Relaxed structures: NbS2

One point defect at a time was put into a sheet of NbS2: S vacancy; Nb vacancy. The perfect cell has 36 atoms. Its lattice was held, and the atoms relaxed.

A sheet of NbS2, relaxed in LDA (GPAW):
36
Lattice="0 11.4182 0 -9.8885 -5.7091 0 0 0 16.1075" pbc="T T F"
S -8.24 -4.758 6.521
S -6.592 -1.903 6.521
S -3.296 -1.903 6.521
S -8.24 0.952 6.521
S -4.944 0.952 6.521
S -1.648 0.952 6.521
S -6.592 3.806 6.521
S -3.296 3.806 6.521
S 0 3.806 6.521
S -4.944 6.661 6.521
S -1.648 6.661 6.521
S 0 9.515 6.521
Nb -8.24 -2.855 8.054
Nb -4.944 -2.855 8.054
Nb -6.592 0 8.054
Nb -3.296 0 8.054
Nb 0 0 8.054
Nb -8.24 2.855 8.054
Nb -4.944 2.855 8.054
Nb -1.648 2.855 8.054
Nb -6.592 5.709 8.054
Nb -3.296 5.709 8.054
Nb 0 5.709 8.054
Nb -1.648 8.564 8.054
S -6.592 -3.806 9.587
S -8.24 -0.952 9.587
S -4.944 -0.952 9.587
S -1.648 -0.952 9.587
S -6.592 1.903 9.587
S -3.296 1.903 9.587
S 0 1.903 9.587
S -8.24 4.758 9.587
S -4.944 4.758 9.587
S -1.648 4.758 9.587
S -3.296 7.612 9.587
S 0 7.612 9.587

A neutral S vacancy in a sheet of NbS2, 36-atom cell, relaxed in LDA (GPAW):
35
Lattice="0 11.4182 0 -9.8885 -5.7091 0 0 0 16.1075" pbc="T T F"
S -4.944 0.952 6.3
S -1.648 6.661 6.3
S -3.257 -1.881 6.54
S -8.24 0.907 6.54
S -3.335 3.828 6.54
S -9.87 -1.934 6.568
S -6.611 -1.934 6.568
S -1.612 0.951 6.568
S -9.871 3.838 6.568
S -6.61 3.838 6.568
S -4.981 6.66 6.568
Nb -4.806 -2.775 8.047
Nb -6.401 0.066 8.011
Nb -3.449 0.133 8.011
Nb -8.24 2.695 8.047
Nb -4.983 2.656 8.011
Nb -1.786 2.934 8.047
Nb -3.143 5.842 8.011
Nb -0.191 5.775 8.011
Nb -1.609 8.365 8.011
Nb -8.24 -2.459 8.232
Nb -0.343 -0.198 8.232
Nb -6.25 5.511 8.232
S -9.835 -3.837 9.414
S -6.646 -3.837 9.414
S -8.24 4.82 9.414
S -1.871 -1.08 9.61
S -4.949 -0.95 9.638
S -8.24 -0.694 9.61
S -6.589 1.907 9.638
S -3.295 1.898 9.638
S -4.721 4.629 9.61
S -1.643 4.759 9.638
S -3.298 7.607 9.638
S -0.003 7.616 9.638

A neutral Nb vacancy in a sheet of NbS2, 36-atom cell, relaxed in LDA (GPAW):
35
Lattice="0 11.4182 0 -9.8885 -5.7091 0 0 0 16.1075" pbc="T T F"
S -6.591 -1.902 6.549
S -3.284 -1.896 6.524
S -8.24 0.95 6.549
S -4.946 0.952 6.549
S -6.605 3.813 6.524
S -3.297 3.807 6.549
S 0 3.792 6.524
S -4.943 6.661 6.549
S -1.649 6.659 6.549
S -8.251 -4.764 6.556
S -1.637 0.945 6.556
S 0 9.528 6.556
Nb -8.296 -2.95 8.054
Nb -4.944 -2.855 8.054
Nb -6.592 0 8.054
Nb -3.186 0 8.054
Nb -1.593 2.759 8.054
Nb -4.944 2.855 8.054
Nb -8.296 2.95 8.054
Nb -6.703 5.709 8.054
Nb -3.296 5.709 8.054
Nb 0 5.709 8.054
Nb -1.593 8.659 8.054
S -6.605 -3.813 9.584
S -8.24 -0.95 9.558
S -4.946 -0.952 9.558
S -1.637 -0.945 9.552
S -6.591 1.902 9.558
S -3.284 1.896 9.584
S 0 1.89 9.552
S -8.251 4.764 9.552
S -4.943 4.758 9.558
S -1.649 4.759 9.558
S -3.297 7.611 9.558
S 0 7.626 9.584
